Relaxed structures: WNbS2Se2

One point defect at a time was put into WNbS2Se2: S-on-Se antisite (next to 3 Nb); Li interstitial. The perfect cell has 24 atoms. Its lattice was held, and the atoms relaxed.

A neutral S-on-Se antisite (next to 3 Nb) in WNbS2Se2 (P3m1), 24-atom cell, relaxed in PBE+D3(BJ) (VASP):
{"group": "P3m1", "cell": {"a": 6.575, "c": 12.345}, "sites": [["Nb", "1b", "1/3", "2/3", 0.2406], ["Nb", "3d", 0.3285, 0.1642, 0.2412], ["S", "1a", 0, 0, 0.1131], ["S", "1a", 0, 0, 0.37], ["S", "1b", "1/3", "2/3", 0.882], ["S", "3d", 0.3337, 0.1669, 0.882], ["S", "3d", 0.5005, 0.0009, 0.1165], ["Se", "1b", "1/3", "2/3", 0.6223], ["Se", "3d", 0.3326, 0.1663, 0.6222], ["Se", "3d", 0.5001, 0.0001, 0.3826], ["W", "1a", 0, 0, 0.76], ["W", "3d", 0.5001, 0.0001, 0.7596]]}
